Relaxed structures: B2TaNbO8

In B2TaNbO8, every B atom was replaced by Al, P, Ga or In. Each began in the structure of B2TaNbO8, and the atoms and the lattice relaxed within its symmetry.

P2TaNbO8 (I-4m2), held on the lattice of B2TaNbO8, relaxed in LDA (VASP):
{"group": "I-4m2", "cell": {"a": 6.175, "c": 5.457}, "sites": [["Nb", "2d", 0, 0.5, 0.75], ["O", "8i", 0, 0.1834, 0.8226], ["O", "8i", 0, 0.3148, 0.4248], ["P", "2a", 0, 0, 0], ["P", "2c", 0, 0.5, 0.25], ["Ta", "2b", 0, 0, 0.5]]}
